Relaxed structures: TaWC2

In TaWC2, every W atom was replaced by Cr or Mo. Each began in the structure of TaWC2, and the atoms and the lattice relaxed within its symmetry.

TaWC2 (R-3m), unstable to distortion according to a learned potential, relaxed in PBEsol:
{"group": "R-3m", "cell": {"a": 3.107, "c": 15.174}, "sites": [["C", "6c", 0, 0, 0.2512], ["Ta", "3b", 0, 0, 0.5], ["W", "3a", 0, 0, 0]]}

TaMoC2 (R-3m), unstable to distortion according to a learned potential, relaxed in PBEsol:
{"group": "R-3m", "cell": {"a": 3.107, "c": 15.144}, "sites": [["C", "6c", 0, 0, 0.2502], ["Mo", "3a", 0, 0, 0], ["Ta", "3b", 0, 0, 0.5]]}

TaCrC2 (R-3m), held on the lattice of TaWC2, spin-polarized, relaxed in PBEsol:
{"group": "R-3m", "cell": {"a": 3.107, "c": 15.175}, "sites": [["C", "6c", 0, 0, 0.2543], ["Cr", "3a", 0, 0, 0], ["Ta", "3b", 0, 0, 0.5]]}
